Y2Si3N6 (C2/m)

This crystal was built from Y2C3N6 (C2/m) by replacing C by Si.

r2SCAN: meta-GGA DFT (our DFT code), gave the structure
HSE06: hybrid DFT (VASP), at the r2SCAN geometry
PBEsol: plane-wave DFT (our DFT code), relaxed for itself

Computing times, on virtual CPUs of a shared AMD EPYC server
Method | k-points | One run
r2SCAN (our DFT code) | 6×5×6 | 53 s on 1 CPU
PBEsol (our DFT code) | 6×5×6 | 35 s on 1 CPU
PBE0 (VASP) | 4×3×4 | not given
HSE06 (VASP) | 4×3×4 | not given
One run is the wall time to compute the 11-atom cell from scratch, at fixed geometry with those k-points, plus any analysis of its bands, orbitals and charges, which differs between methods.

An atom moved by 1.4 Å as the cell relaxed, so its bonds may not be those that it was built with. The cell's proportions changed by 55% as it relaxed. A machine-learned potential finds that this structure, once disturbed, distorts and gains at least 23 meV per atom.

Band gap (eV): r2SCAN gives 2.52, HSE06 gives 3.32, PBEsol gives 2.05
Formation energy (eV/atom): r2SCAN gives −1.234, PBEsol gives −1.179
Volume per atom (Å³): r2SCAN gives 12.48, PBEsol gives 12.37
Mean static permittivity: PBEsol gives 28.3
Bulk modulus (GPa): PBEsol gives 145
Harmonic-mean electron mass (m_e): r2SCAN gives 0.834, PBEsol gives 0.780

In r2SCAN the gap is indirect; the valence edge is mainly N p; the conduction edge is mainly Y d.

At 0 K, r2SCAN finds it unstable, with imaginary vibration at the zone centre (down to 36i cm⁻¹), though PBEsol finds no imaginary vibration at the zone centre.

data_Y2Si3N6
_symmetry_space_group_name_H-M 'C2/m'
_symmetry_Int_Tables_number 12
_cell_length_a 13.979
_cell_length_b 3.116
_cell_length_c 6.363
_cell_angle_alpha 90
_cell_angle_beta 97.87
_cell_angle_gamma 90
loop_
_atom_site_label
_atom_site_fract_x
_atom_site_fract_y
_atom_site_fract_z
Si1 0 0 0
Si2 0.4121 0 0.2456
N1 0.021 0 0.7301
N2 0.326 0 0.4054
N3 0.5974 0 0.0374
Y1 0.1613 0 0.3316

Y has 6 N at 2.28 to 2.53 Å.